Computed properties of TiTaW2 (P4mm)

The starting structure is that of W (Im-3m), with 1/4 of the W replaced by Ti and 1/4 of the W replaced by Ta in one ordered arrangement.

Method
We optimised the atoms and lattice with plane-wave PBEsol, keeping the symmetry. For comparison we relaxed it with the machine-learned potential PET-MAD-S 1.6.

Computing times, on virtual CPUs of a shared Intel Xeon (Granite Rapids) server
Method | k-points | One run
PBEsol | 12×12×6 | 45 s on 1 CPU
r2SCAN | 12×12×6 | 90 s on 1 CPU
PET-MAD-S 1.6 | n/a | under 1 s on 1 CPU
One run is the wall time to compute the 4-atom cell from scratch, at fixed geometry with those k-points, plus any analysis of its bands, orbitals and charges, which differs between methods.

The plasma energy is the unscreened one, from the bands' slopes on the Fermi surface, which was sampled on a fine grid of its own, and not on the k-mesh. It is not the plasmon's energy, which is shifted by transitions between bands. Among metals that have been measured, Drude fits to optical data mostly come within 10% of such values for simple and noble metals. They are up to about 40% lower for transition metals and their compounds, and lower still for strongly correlated ones. The mean over directions is a root mean square. Spin-orbit coupling can matter with Ta and W: in tests on metals with 5d elements, it lowered the plasma energy by 5% typically and 17% at most. The resistivity is only the part that phonons cause in a perfect, ordered crystal, by the Boltzmann equation with harmonic phonons and no thermal expansion. In tests, half of 39 compounds measured 1.2 to 2 times PBEsol's, in part from their defects. A third measured more, carbides often several times as much, and a few somewhat less. Spin-orbit coupling is left out, and can matter with Ta or W: in tests with Ta, W, Re, Ir and Pt, leaving it out put the resistivity 4 to 36% low. The mean over directions is the inverse of the mean conductivity, and is near a polycrystal's value.

Properties
Formation energy (eV/atom): PBEsol gives −0.019, PET-MAD-S 1.6 gives −0.075
Volume per atom (Å³): PBEsol gives 16.16, PET-MAD-S 1.6 gives 16.65
Resistivity from phonons at 300 K (mean over directions), in μΩ cm: PBEsol gives 17.1
Drude plasma energy (mean over directions), in eV: PBEsol gives 6.75

It has no band gap in PBEsol, and the states at the Fermi level are mainly W d, Ti d and Ta d.

Stability
At 0 K, PBEsol finds no imaginary vibration in a supercell of 72 atoms.

Structure
The crystal is tetragonal (P4mm). Its primitive cell in POSCAR format:
TiTaW2
1.0
3.16 0 0
0 3.16 0
0 0 6.4722
Ti Ta W
1 1 2
Direct
0.5 0.5 0.7421
0 0 0.0055
0.5 0.5 0.2589
0 0 0.4935